Relaxed structures from a DFT study of interstitial N in Y3Al5O12 (Ia-3d)

They can include metastable forms and reference structures, such as a clean host or a free molecule. Learned potentials proposed many of the starting structures, and made any amorphous part.

A periodic cell (Al20NO48Y12, net moment 1 μB), relaxed in HSE06:
81
Lattice="6.0052 6.0052 -6.0052 6.0052 6.0052 6.0052 6.0052 -6.0052 -6.0052" pbc="T T T"
O 11.638 0.611 -10.246
Al 10.493 -0.007 -9.062
Al 9.046 2.972 -9.001
O 13.24 2.391 -8.649
O 9.382 1.197 -8.408
Al 12.043 2.98 -7.494
O 8.409 3.345 -7.209
O 7.796 -0.35 -6.608
O 6.601 -4.219 -6.393
O 12.615 4.244 -6.39
O 11.438 1.791 -6.325
Al 9.002 -1.498 -6.019
Y 9.012 1.498 -5.984
Al 8.997 4.506 -6.019
Y 15.004 4.489 -5.99
Al 18.01 6.001 -6.002
O 6.604 1.785 -5.635
O 10.231 -0.366 -5.428
O 7.797 5.647 -5.413
O 13.798 6.375 -5.409
O 8.404 -2.629 -4.803
O 14.399 2.626 -4.805
O 9.586 3.39 -4.791
Y 6.01 -3.006 -4.511
Al 5.989 2.996 -4.51
Y 11.886 3.219 -4.505
O 6.38 -0.602 -4.217
O 11.629 5.472 -4.214
O 12.3 1.22 -3.67
O 8.657 1.203 -3.609
O 15.357 4.791 -3.635
O 9.373 7.235 -3.623
O 4.776 2.389 -3.384
O 7.209 3.6 -3.383
O 13.222 8.412 -3.377
Y 4.532 -0.008 -3.014
Al 7.512 -0.001 -3.011
Al 8.98 3.023 -2.982
Al 14.984 2.988 -3.019
Y 7.511 6.01 -3.036
Al 10.492 6.039 -2.985
Y 13.511 6.021 -2.99
Y 10.483 -0.02 -2.944
O 4.833 -2.451 -2.629
O 10.694 2.533 -2.558
O 13.203 3.653 -2.644
O 8.64 -1.213 -2.399
O 2.682 1.177 -2.359
O 9.349 4.829 -2.404
O 5.621 5.386 -1.862
O 6.38 0.611 -1.802
O 11.641 6.615 -1.782
Y 6.003 2.964 -1.53
Al 11.999 3.017 -1.505
Y 12.004 8.992 -1.5
O 8.372 2.628 -1.216
O 3.588 3.374 -1.231
O 9.613 8.643 -1.22
O 7.806 6.363 -0.696
O 4.222 -0.38 -0.603
O 10.213 0.354 -0.625
O 11.416 4.228 -0.348
Al 5.981 5.955 -0.16
Al 6.008 0.032 -0.018
Y 3.013 1.509 -0.008
Al 9.004 1.499 -0.017
Y 8.999 4.496 -0.007
Al 12.004 6.004 0.003
Al 8.989 7.499 -0.018
O 6.618 4.144 0.264
O 5.383 1.79 0.354
O 11.39 10.216 0.376
O 10.198 6.364 0.599
O 9.622 2.62 1.196
Al 6.011 3.01 1.479
N 6.631 6.141 1.61
O 8.751 4.73 2.479
O 4.796 3.616 2.624
Al 3.005 3.003 2.992
Al 7.6 5.885 3.153
O 6.368 5.332 4.264

A periodic cell (Al20NO48Y12, charge -1), relaxed in HSE06:
81
Lattice="6.0052 6.0052 -6.0052 6.0052 6.0052 6.0052 6.0052 -6.0052 -6.0052" pbc="T T T"
O 11.637 0.611 -10.246
Al 10.501 -0.009 -9.052
Al 9.048 2.974 -9
O 13.234 2.391 -8.648
O 9.385 1.197 -8.415
Al 12.043 2.981 -7.484
O 8.418 3.327 -7.205
O 7.778 -0.342 -6.623
O 6.607 -4.209 -6.389
O 12.619 4.243 -6.385
O 11.428 1.791 -6.327
Al 8.971 -1.508 -6.047
Y 9.024 1.492 -5.969
Al 8.993 4.506 -6.026
Y 15.016 4.499 -6.013
O 6.598 1.788 -5.637
O 10.19 -0.387 -5.482
O 7.799 5.647 -5.408
O 13.809 6.38 -5.415
O 8.39 -2.633 -4.814
O 14.393 2.639 -4.802
O 9.581 3.398 -4.798
Y 6.006 -3.005 -4.507
Al 5.985 2.994 -4.509
Y 11.903 3.176 -4.475
O 6.392 -0.581 -4.208
O 11.632 5.474 -4.212
O 8.69 1.206 -3.616
O 12.181 1.245 -3.573
O 15.369 4.792 -3.634
O 9.368 7.238 -3.634
O 4.777 2.385 -3.384
O 7.204 3.593 -3.385
O 13.23 8.411 -3.378
Y 10.584 -0.112 -3.078
Y 4.531 -0.012 -3.008
Al 7.546 0.006 -3.006
Al 8.987 3.037 -2.984
Al 14.981 2.984 -3.02
Y 7.505 6.024 -3.021
Al 10.485 6.038 -2.988
Y 13.514 6.019 -2.993
O 4.837 -2.453 -2.623
O 13.235 3.681 -2.619
O 10.688 2.711 -2.534
O 8.64 -1.237 -2.405
O 2.683 1.179 -2.371
O 9.313 4.864 -2.398
O 6.394 0.609 -1.799
O 5.626 5.388 -1.845
O 11.634 6.617 -1.785
Y 6.008 2.963 -1.529
Al 12.015 3.039 -1.499
Y 12.013 8.999 -1.5
O 8.369 2.628 -1.222
O 3.588 3.361 -1.237
O 9.606 8.634 -1.212
O 7.802 6.378 -0.723
O 4.224 -0.381 -0.608
O 10.229 0.354 -0.631
O 11.434 4.241 -0.321
Al 5.997 5.961 -0.106
Al 6.015 0.025 -0.014
Y 3.006 1.503 -0.015
Al 9.024 1.499 -0.037
Y 8.978 4.507 0.003
Al 12 6.01 0.007
Al 8.966 7.497 -0.005
O 6.646 4.122 0.252
O 5.388 1.787 0.352
O 11.384 10.21 0.381
O 10.19 6.37 0.606
O 9.625 2.621 1.189
Al 6.025 3.01 1.474
N 6.533 6.055 1.661
O 8.762 4.725 2.487
O 4.791 3.563 2.617
Al 2.998 2.995 2.995
Al 7.571 5.91 3.093
O 6.413 5.299 4.295
Al 6 6 5.992

A periodic cell (Al20NO48Y12, charge -3), relaxed in HSE06:
81
Lattice="6.0052 6.0052 -6.0052 6.0052 6.0052 6.0052 6.0052 -6.0052 -6.0052" pbc="T T T"
O 11.696 0.521 -10.178
Al 10.562 -0.089 -8.984
Al 9.039 2.872 -8.837
O 13.25 2.349 -8.63
O 9.437 1.097 -8.393
Al 12.047 2.946 -7.478
N 8.369 3.177 -7.085
O 7.852 -0.436 -6.578
O 12.613 4.182 -6.367
O 6.634 -4.278 -6.294
O 11.418 1.756 -6.346
Al 9.05 -1.561 -5.96
Al 6.1 -0.085 -6.034
Al 9.013 4.41 -5.969
Y 15.043 4.445 -6.006
Al 6.067 5.946 -5.987
Al 12.01 5.951 -6.001
Y 8.996 1.467 -5.897
O 6.643 1.691 -5.536
O 10.247 -0.444 -5.357
O 13.824 6.323 -5.418
O 7.839 5.599 -5.335
O 14.346 2.785 -4.769
O 8.461 -2.698 -4.747
O 9.666 3.34 -4.674
Y 6.012 -3.055 -4.462
Al 6.024 2.935 -4.473
Y 12.01 2.969 -4.462
O 6.384 -0.674 -4.174
O 12.222 0.622 -4.161
O 11.675 5.356 -4.199
O 15.43 4.73 -3.574
O 8.652 1.169 -3.503
O 9.429 7.166 -3.537
O 4.777 2.344 -3.362
O 13.242 8.248 -3.404
O 7.223 3.548 -3.32
Y 4.397 -0.058 -3.061
Al 7.49 -0.049 -2.957
Al 2.993 2.948 -2.959
Y 13.573 5.965 -3.029
Y 10.534 -0.055 -2.929
Al 9.043 2.978 -2.909
Y 7.558 5.959 -2.934
Al 10.568 5.956 -2.942
Al 9.047 8.935 -2.921
O 4.856 -2.476 -2.61
O 13.234 3.563 -2.578
O 10.812 2.352 -2.544
O 8.64 -1.263 -2.364
O 9.42 4.754 -2.352
O 2.616 1.214 -2.165
O 6.346 0.582 -1.774
O 5.652 5.311 -1.751
O 11.799 6.559 -1.841
Y 6.017 2.965 -1.458
Al 12.053 2.919 -1.444
Y 12.174 8.945 -1.448
O 3.655 3.339 -1.176
O 8.395 2.635 -1.137
O 9.556 8.58 -1.128
O 7.742 6.358 -0.706
O 10.25 0.331 -0.556
O 4.233 -0.429 -0.546
O 11.505 4.127 -0.32
Y 3.029 1.431 0.037
Al 9.04 1.485 0.038
Al 6.007 5.986 0.036
Y 8.994 4.576 0.228
Al 8.976 7.413 0.169
O 10.423 6.316 0.263
O 5.417 1.757 0.393
O 6.614 4.193 0.447
O 11.458 10.164 0.39
O 9.678 2.574 1.254
Al 6.025 2.945 1.556
O 8.649 6.419 1.578
O 4.834 3.544 2.716
O 8.624 4.514 2.66
Al 7.58 6.006 2.912
O 6.408 5.42 4.215

A periodic cell (Al20NO48Y12, charge -2, net moment 1 μB), relaxed in HSE06:
81
Lattice="6.0052 6.0052 -6.0052 6.0052 6.0052 6.0052 6.0052 -6.0052 -6.0052" pbc="T T T"
O 11.672 0.546 -10.187
Al 10.558 -0.105 -8.995
Al 9.055 2.834 -8.9
O 13.252 2.354 -8.645
O 9.432 1.092 -8.408
Al 12.062 2.936 -7.479
N 8.349 3.222 -7.1
O 7.861 -0.422 -6.576
O 11.419 1.746 -6.354
O 12.635 4.164 -6.352
O 6.627 -4.25 -6.297
Al 9.057 -1.553 -5.963
Al 6.11 -0.046 -6.04
Y 15.043 4.425 -5.986
Al 6.033 5.965 -5.984
Al 12.025 5.956 -5.988
Y 9.039 1.455 -5.933
Al 9.021 4.453 -5.949
O 6.689 1.72 -5.572
O 10.253 -0.423 -5.364
O 13.818 6.33 -5.385
O 7.829 5.62 -5.345
O 8.451 -2.681 -4.754
O 14.378 2.659 -4.732
O 9.658 3.331 -4.708
Y 6.039 -3.018 -4.473
Al 6.031 2.929 -4.48
Y 12.016 2.957 -4.466
O 6.365 -0.66 -4.181
O 12.262 0.631 -4.164
O 11.669 5.347 -4.208
O 8.651 1.166 -3.553
O 15.423 4.713 -3.593
O 9.423 7.178 -3.556
O 4.798 2.324 -3.358
O 13.262 8.296 -3.398
O 7.232 3.554 -3.333
Y 4.405 -0.103 -2.956
Al 7.494 -0.047 -2.97
Al 3.009 2.947 -2.953
Al 9.031 2.96 -2.956
Y 7.539 5.982 -2.966
Al 10.57 5.976 -2.971
Y 13.563 5.956 -3.034
Y 10.527 -0.039 -2.935
Al 9.042 8.946 -2.92
O 4.86 -2.5 -2.619
O 10.809 2.36 -2.566
O 13.235 3.581 -2.595
O 8.646 -1.252 -2.368
O 9.42 4.762 -2.381
O 2.61 1.248 -2.216
O 11.803 6.581 -1.872
O 6.368 0.566 -1.761
O 5.657 5.311 -1.764
Al 12.055 2.932 -1.465
Y 6.025 2.962 -1.467
Y 12.086 8.941 -1.462
O 8.413 2.61 -1.177
O 3.662 3.346 -1.176
O 9.546 8.588 -1.126
O 7.753 6.366 -0.72
O 4.245 -0.412 -0.538
O 10.222 0.346 -0.519
O 11.486 4.154 -0.352
Y 3.023 1.454 0.03
Y 9.103 4.561 -0.046
Al 6.039 5.969 0.035
Al 9.015 1.498 0.058
O 10.441 6.391 0.204
Al 8.972 7.354 0.203
O 5.424 1.76 0.393
O 6.641 4.19 0.426
O 11.443 10.161 0.394
O 9.607 2.681 1.254
Al 6.04 2.959 1.538
O 8.688 6.045 1.571
O 4.832 3.547 2.696
Al 7.559 6.014 2.964
O 8.572 4.552 3.254
O 6.334 5.461 4.239

A periodic cell (Al20NO48Y12, charge +3), relaxed in DD-RSH-CAM:
81
Lattice="6.0052 6.0052 -6.0052 6.0052 6.0052 6.0052 6.0052 -6.0052 -6.0052" pbc="T T T"
O 11.656 0.628 -10.266
Al 10.502 0.086 -9.084
O 13.25 2.365 -8.655
O 9.334 1.261 -8.433
Al 12.096 2.964 -7.481
O 8.463 3.646 -7.368
O 7.804 -0.33 -6.618
O 6.628 -4.238 -6.432
O 12.588 4.257 -6.386
O 11.514 1.774 -6.272
Al 11.952 -0.056 -6.225
Al 8.997 -1.484 -6.037
Al 6.016 -0.005 -6.015
Y 8.994 1.52 -5.989
Y 14.955 4.536 -6.021
Al 9.047 4.588 -6.005
O 6.609 1.804 -5.643
O 10.237 -0.334 -5.463
O 7.796 5.654 -5.401
O 13.775 6.425 -5.391
O 8.388 -2.586 -4.801
O 14.456 2.683 -4.774
O 9.593 3.393 -4.848
Y 6.065 -3.019 -4.545
Al 5.971 2.978 -4.477
Y 11.948 3.197 -4.504
O 6.358 -0.565 -4.222
O 11.622 5.445 -4.238
O 8.662 1.209 -3.622
O 15.363 4.902 -3.635
O 9.361 7.225 -3.612
O 7.196 3.559 -3.364
O 4.713 2.382 -3.33
Al 3.27 -3.062 -3.102
Y 4.564 0.013 -3.08
Al 15.067 3.245 -3.064
Y 7.499 5.975 -3.052
Al 8.943 -2.979 -3.011
Al 7.499 0.03 -3.02
Al 8.997 2.996 -3.017
Al 10.487 6.015 -3.019
Y 13.486 5.991 -2.979
Y 10.438 -0.044 -2.91
O 10.837 2.384 -2.691
O 13.238 3.685 -2.657
O 4.916 -2.486 -2.636
O 8.596 -1.185 -2.393
O 9.373 4.788 -2.447
O 5.598 5.431 -1.897
O 6.376 0.638 -1.81
O 11.641 6.62 -1.831
Y 6.032 2.954 -1.505
Al 12.03 3.002 -1.524
Y 11.705 8.89 -1.404
O 8.43 2.645 -1.23
O 3.51 3.317 -1.248
O 9.505 8.646 -1.216
O 4.182 -0.24 -0.66
O 10.194 0.345 -0.624
O 7.764 6.35 -0.551
O 11.439 4.221 -0.391
Al 6.005 0.066 -0.026
Al 9.005 1.498 -0.034
Y 9.059 4.5 -0.043
Al 8.964 7.51 0.013
Al 11.982 11.971 0.015
Y 3.012 1.54 0.154
O 6.515 4.251 0.293
O 5.409 1.827 0.399
O 11.308 10.175 0.447
O 10.233 6.411 0.545
O 9.671 2.571 1.164
Al 5.895 3.114 1.478
O 6.683 6.098 2.086
O 8.932 4.692 2.304
O 4.671 3.628 2.621
N 7.182 7.125 2.554
O 7.144 2.934 2.718
O 8.087 6.925 3.348
Al 7.57 4.667 3.368
O 6.228 5.175 4.331

A periodic cell (Al20NO48Y12, charge +2, net moment 1 μB), relaxed in DD-RSH-CAM:
81
Lattice="6.0052 6.0052 -6.0052 6.0052 6.0052 6.0052 6.0052 -6.0052 -6.0052" pbc="T T T"
O 11.165 0.591 -10.306
Al 10.355 -0.092 -8.809
Al 8.982 3.043 -8.826
O 13.219 2.371 -8.675
O 9.325 1.209 -8.284
Al 11.994 2.983 -7.526
O 8.398 3.407 -7.145
O 7.778 -0.405 -6.54
O 11.424 1.788 -6.374
O 12.576 4.192 -6.38
O 6.633 -4.206 -6.321
Al 9.08 -1.482 -6.04
Al 12.026 0.026 -5.997
Y 14.995 4.458 -5.993
Al 11.985 5.978 -5.992
Y 8.981 1.514 -5.936
Al 8.986 4.535 -5.934
O 6.596 1.832 -5.652
O 10.242 -0.335 -5.438
O 7.739 5.673 -5.353
O 13.773 6.298 -5.448
O 8.591 -2.615 -4.789
O 14.411 2.633 -4.791
O 9.591 3.388 -4.759
N 4.878 -4.133 -4.484
Y 6.441 -2.566 -4.489
Al 6.008 3.029 -4.493
Y 12.003 2.995 -4.494
O 6.39 -0.414 -4.199
O 12.394 0.585 -4.226
O 11.638 5.404 -4.195
O 9.381 7.21 -3.579
O 8.672 1.234 -3.549
O 15.302 4.766 -3.536
O 4.793 2.429 -3.372
O 13.267 8.439 -3.356
O 7.223 3.6 -3.345
Y 10.523 -0.028 -3.051
Y 4.505 0.026 -2.978
Al 9.029 3.018 -2.989
Al 14.984 2.98 -2.994
Y 7.547 5.993 -2.975
Al 10.51 6.006 -2.992
Y 13.463 5.992 -2.995
Al 9.084 8.981 -2.966
Al 7.523 0.073 -2.947
O 4.796 -2.366 -2.662
O 10.791 2.419 -2.613
O 13.198 3.57 -2.606
O 8.602 -1.228 -2.45
O 2.649 1.185 -2.425
O 9.36 4.816 -2.383
O 6.366 0.619 -1.756
O 5.67 5.429 -1.823
O 11.644 6.611 -1.787
Y 5.992 2.991 -1.493
Al 11.988 2.989 -1.463
Y 12.02 9.021 -1.488
O 8.429 2.668 -1.158
O 3.62 3.365 -1.224
O 9.611 8.644 -1.195
O 10.213 0.317 -0.711
O 4.184 -0.351 -0.553
O 7.817 6.358 -0.598
O 11.381 4.215 -0.312
Al 8.916 1.347 -0.18
Y 3.026 1.506 -0.002
Y 8.993 4.547 -0.006
Al 11.982 6.086 -0.016
Al 9.005 7.511 0.01
O 5.431 1.793 0.39
O 6.599 4.222 0.361
O 11.438 10.266 0.375
O 10.209 6.381 0.596
O 9.61 2.165 1.306
Al 6.029 3.009 1.511
O 8.672 4.738 2.372
O 4.832 3.593 2.671
Al 7.537 5.986 2.954
O 6.41 5.398 4.165
Al 6.041 5.982 5.847

A periodic cell (Al20NO48Y12, charge +1), relaxed in DD-RSH-CAM:
81
Lattice="6.0052 6.0052 -6.0052 6.0052 6.0052 6.0052 6.0052 -6.0052 -6.0052" pbc="T T T"
O 11.506 0.204 -10.367
N 11.314 1.298 -9.809
Al 8.994 3.023 -8.981
Al 10.366 -0.014 -8.728
O 13.205 2.367 -8.667
O 9.215 1.206 -8.257
Al 11.993 3.001 -7.528
O 8.403 3.414 -7.214
O 7.761 -0.387 -6.551
O 11.415 1.797 -6.388
O 12.592 4.211 -6.385
O 6.56 -4.199 -6.317
Al 9.014 -1.482 -5.999
Al 12.018 0.021 -5.992
Y 8.951 1.529 -5.974
Al 9.005 4.526 -6
Y 15.002 4.504 -6.03
O 6.597 1.82 -5.646
O 10.21 -0.334 -5.423
O 7.771 5.664 -5.431
O 13.806 6.356 -5.428
O 8.441 -2.614 -4.779
O 14.433 2.662 -4.795
O 9.584 3.39 -4.786
Y 6.165 -2.709 -4.532
Al 5.999 3.037 -4.514
Y 12.004 3.013 -4.516
O 6.367 -0.491 -4.2
O 12.376 0.618 -4.241
O 11.637 5.414 -4.22
O 8.641 1.232 -3.574
O 9.369 7.204 -3.591
O 15.341 4.826 -3.511
O 4.796 2.451 -3.365
O 7.217 3.622 -3.361
O 13.215 8.443 -3.376
Y 10.493 -0.004 -3.053
Y 4.498 0.032 -2.974
Al 7.505 0.047 -2.969
Al 9.02 3.004 -2.993
Al 14.999 3.018 -2.991
Al 10.523 6.012 -3.007
Y 13.462 6.002 -3.008
Al 9.023 8.999 -2.992
Y 7.595 5.952 -2.911
O 4.804 -2.351 -2.654
O 10.794 2.41 -2.645
O 13.201 3.583 -2.63
O 8.617 -1.207 -2.424
O 2.632 1.221 -2.415
O 9.388 4.805 -2.399
O 6.362 0.621 -1.772
O 5.673 5.423 -1.767
O 11.639 6.627 -1.798
Y 6.007 2.993 -1.492
Al 11.986 2.999 -1.497
Y 12.007 8.988 -1.525
O 8.43 2.657 -1.19
O 3.594 3.38 -1.195
O 9.576 8.64 -1.222
O 4.204 -0.336 -0.577
O 10.23 0.356 -0.622
O 7.819 6.357 -0.588
O 11.398 4.251 -0.384
Al 6.002 0.003 0.001
Y 3.012 1.514 0.016
Al 9.01 1.487 -0.012
Al 11.992 6.066 -0.015
Al 9.011 7.516 0.007
Y 9.015 4.498 0.051
O 11.438 10.209 0.287
O 5.411 1.8 0.373
O 6.589 4.228 0.369
O 10.219 6.386 0.596
O 9.602 2.558 1.261
Al 5.999 3.017 1.498
O 8.657 4.808 2.379
O 4.781 3.597 2.635
Al 7.523 6.028 2.942
O 6.381 5.42 4.123
Al 6.061 5.967 5.803

A periodic cell (Al20NO48Y12, net moment 1 μB), relaxed in DD-RSH-CAM:
81
Lattice="6.0052 6.0052 -6.0052 6.0052 6.0052 6.0052 6.0052 -6.0052 -6.0052" pbc="T T T"
O 11.641 0.598 -10.247
Al 10.494 -0.004 -9.062
Al 9.043 2.978 -8.999
O 13.238 2.407 -8.651
O 9.376 1.198 -8.43
Al 12.041 2.984 -7.497
O 8.424 3.343 -7.202
O 7.798 -0.35 -6.596
O 6.585 -4.216 -6.393
O 12.602 4.236 -6.383
O 11.446 1.791 -6.337
Al 9.002 -1.499 -6.019
Y 9.009 1.495 -5.986
Al 9.001 4.505 -6.014
Y 15.002 4.486 -5.981
Al 6.003 6 -6.002
O 6.588 1.787 -5.638
O 10.228 -0.364 -5.447
O 7.801 5.648 -5.425
O 13.799 6.372 -5.423
O 8.417 -2.632 -4.805
O 14.428 2.623 -4.805
O 9.583 3.384 -4.793
Y 6.009 -3.008 -4.513
Al 5.992 2.997 -4.51
Y 11.882 3.205 -4.499
O 6.375 -0.586 -4.213
O 11.633 5.465 -4.21
O 12.281 1.202 -3.682
O 8.657 1.2 -3.592
O 15.359 4.795 -3.623
O 9.375 7.235 -3.608
O 4.785 2.403 -3.379
O 7.211 3.584 -3.38
O 13.218 8.425 -3.376
Y 4.527 -0.006 -3.013
Al 7.508 -0.001 -3.01
Al 8.987 3.025 -2.98
Al 14.99 2.99 -3.017
Y 7.513 6.015 -3.036
Al 10.495 6.036 -2.989
Y 13.511 6.017 -2.989
Y 10.471 -0.014 -2.925
O 4.834 -2.464 -2.634
O 10.699 2.556 -2.56
O 13.204 3.639 -2.647
O 8.638 -1.21 -2.409
O 2.683 1.178 -2.366
O 9.345 4.834 -2.418
O 5.625 5.403 -1.865
O 6.376 0.595 -1.8
O 11.642 6.603 -1.787
Y 6.011 2.958 -1.528
Al 12 3.022 -1.505
Y 12.007 8.995 -1.501
O 8.389 2.63 -1.213
O 3.578 3.37 -1.226
O 9.602 8.648 -1.22
O 7.808 6.361 -0.688
O 4.22 -0.378 -0.587
O 10.21 0.352 -0.612
O 11.431 4.227 -0.345
Al 5.977 5.956 -0.169
Al 6.008 0.025 -0.014
Y 3.016 1.508 -0.008
Al 9.002 1.5 -0.013
Y 8.999 4.497 -0.012
Al 12.004 6.004 0.002
Al 8.993 7.498 -0.024
O 6.601 4.143 0.263
O 5.398 1.785 0.356
O 11.405 10.214 0.373
O 10.196 6.359 0.584
O 9.605 2.627 1.194
Al 6.008 3.009 1.478
N 6.629 6.144 1.603
O 8.746 4.737 2.506
O 4.798 3.608 2.626
Al 3.004 3.004 2.991
Al 7.595 5.901 3.151
O 6.368 5.345 4.259

A periodic cell (Al20NO48Y12, charge -1), relaxed in DD-RSH-CAM:
81
Lattice="6.0052 6.0052 -6.0052 6.0052 6.0052 6.0052 6.0052 -6.0052 -6.0052" pbc="T T T"
O 11.642 0.597 -10.243
Al 10.502 -0.005 -9.05
Al 9.045 2.981 -8.998
O 13.232 2.405 -8.649
O 9.379 1.199 -8.435
Al 12.039 2.984 -7.487
O 8.43 3.327 -7.199
O 7.781 -0.343 -6.612
O 6.591 -4.206 -6.389
O 12.606 4.237 -6.382
O 11.436 1.792 -6.336
Al 8.971 -1.509 -6.049
Y 9.022 1.49 -5.968
Al 8.996 4.506 -6.022
Y 15.017 4.5 -6.009
O 6.582 1.789 -5.642
O 10.186 -0.387 -5.498
O 7.802 5.649 -5.42
O 13.809 6.377 -5.429
O 8.402 -2.636 -4.819
O 14.421 2.639 -4.803
O 9.575 3.393 -4.8
Y 6.004 -3.007 -4.509
Al 5.988 2.992 -4.507
Y 11.899 3.169 -4.473
O 6.388 -0.565 -4.206
O 11.635 5.474 -4.209
O 8.691 1.203 -3.604
O 12.169 1.24 -3.583
O 15.371 4.796 -3.62
O 9.369 7.239 -3.62
O 4.784 2.396 -3.378
O 7.207 3.575 -3.381
O 13.226 8.423 -3.374
Y 10.578 -0.125 -3.083
Y 4.526 -0.01 -3.009
Al 7.544 0.006 -3.006
Al 8.996 3.039 -2.982
Al 14.986 2.986 -3.019
Y 7.508 6.03 -3.016
Al 10.487 6.038 -2.992
Y 13.515 6.013 -2.993
O 4.837 -2.465 -2.629
O 13.235 3.667 -2.624
O 10.698 2.735 -2.542
O 8.639 -1.236 -2.419
O 2.681 1.179 -2.381
O 9.31 4.87 -2.413
O 6.391 0.595 -1.799
O 5.631 5.405 -1.846
O 11.637 6.605 -1.79
Y 6.017 2.956 -1.528
Al 12.015 3.044 -1.5
Y 12.015 9.003 -1.501
O 8.386 2.633 -1.218
O 3.576 3.356 -1.232
O 9.595 8.641 -1.212
O 7.807 6.375 -0.712
O 4.221 -0.377 -0.595
O 10.226 0.352 -0.609
O 11.451 4.24 -0.318
Al 5.995 5.962 -0.107
Al 6.015 0.019 -0.012
Y 3.006 1.501 -0.015
Al 9.022 1.499 -0.031
Y 8.977 4.508 0.001
Al 12.001 6.009 0.006
Al 8.973 7.497 -0.01
O 6.634 4.118 0.253
O 5.404 1.783 0.351
O 11.4 10.205 0.38
O 10.188 6.364 0.592
O 9.609 2.629 1.188
Al 6.023 3.005 1.475
N 6.513 6.053 1.667
O 8.754 4.731 2.509
O 4.792 3.554 2.618
Al 2.997 2.996 2.994
Al 7.561 5.921 3.09
O 6.407 5.312 4.292
Al 6.001 5.999 5.993

A periodic cell (Al20NO48Y12, charge -3), relaxed in DD-RSH-CAM:
81
Lattice="6.0052 6.0052 -6.0052 6.0052 6.0052 6.0052 6.0052 -6.0052 -6.0052" pbc="T T T"
O 11.697 0.508 -10.175
Al 10.558 -0.087 -8.987
Al 9.043 2.878 -8.838
O 13.247 2.361 -8.63
O 9.433 1.101 -8.419
Al 12.047 2.945 -7.476
N 8.381 3.179 -7.084
O 7.851 -0.428 -6.556
O 12.601 4.178 -6.362
O 6.62 -4.278 -6.294
O 11.433 1.757 -6.344
Al 9.046 -1.559 -5.96
Al 6.09 -0.084 -6.038
Al 9.015 4.412 -5.959
Y 15.039 4.442 -6.004
Al 6.07 5.946 -5.988
Al 12.01 5.949 -5.999
Y 8.988 1.47 -5.887
O 6.622 1.696 -5.542
O 10.242 -0.439 -5.373
O 13.829 6.324 -5.429
O 7.841 5.602 -5.346
O 14.363 2.778 -4.765
O 8.474 -2.7 -4.75
O 9.656 3.335 -4.673
Y 6.013 -3.056 -4.462
Al 6.024 2.939 -4.473
Y 12.012 2.967 -4.462
O 6.375 -0.657 -4.166
O 12.227 0.604 -4.166
O 11.679 5.367 -4.198
O 15.425 4.733 -3.56
O 8.655 1.165 -3.491
O 9.428 7.166 -3.519
O 4.782 2.36 -3.36
O 13.238 8.264 -3.404
O 7.22 3.534 -3.317
Y 4.403 -0.054 -3.045
Al 7.491 -0.05 -2.955
Al 2.994 2.954 -2.958
Y 13.572 5.973 -3.034
Y 10.541 -0.055 -2.929
Al 9.046 2.98 -2.909
Y 7.556 5.963 -2.928
Al 10.57 5.956 -2.945
Al 9.045 8.934 -2.916
O 4.86 -2.493 -2.61
O 13.234 3.546 -2.582
O 10.818 2.364 -2.547
O 8.643 -1.259 -2.375
O 9.418 4.757 -2.379
O 2.626 1.213 -2.176
O 6.348 0.566 -1.77
O 5.648 5.323 -1.756
O 11.804 6.544 -1.848
Y 6.017 2.966 -1.459
Al 12.057 2.92 -1.444
Y 12.184 8.947 -1.45
O 3.64 3.341 -1.173
O 8.41 2.636 -1.139
O 9.529 8.583 -1.122
O 7.737 6.346 -0.692
O 4.231 -0.426 -0.523
O 10.248 0.325 -0.547
O 11.532 4.123 -0.317
Y 3.024 1.433 0.031
Al 9.042 1.485 0.033
Al 5.999 5.985 0.034
Y 8.981 4.575 0.236
O 10.411 6.304 0.234
Al 8.972 7.403 0.173
O 5.427 1.758 0.391
O 6.597 4.186 0.445
O 11.472 10.162 0.386
O 9.669 2.577 1.243
Al 6.018 2.942 1.556
O 8.663 6.414 1.579
O 4.835 3.532 2.72
O 8.632 4.518 2.67
Al 7.588 6.009 2.903
O 6.409 5.435 4.21
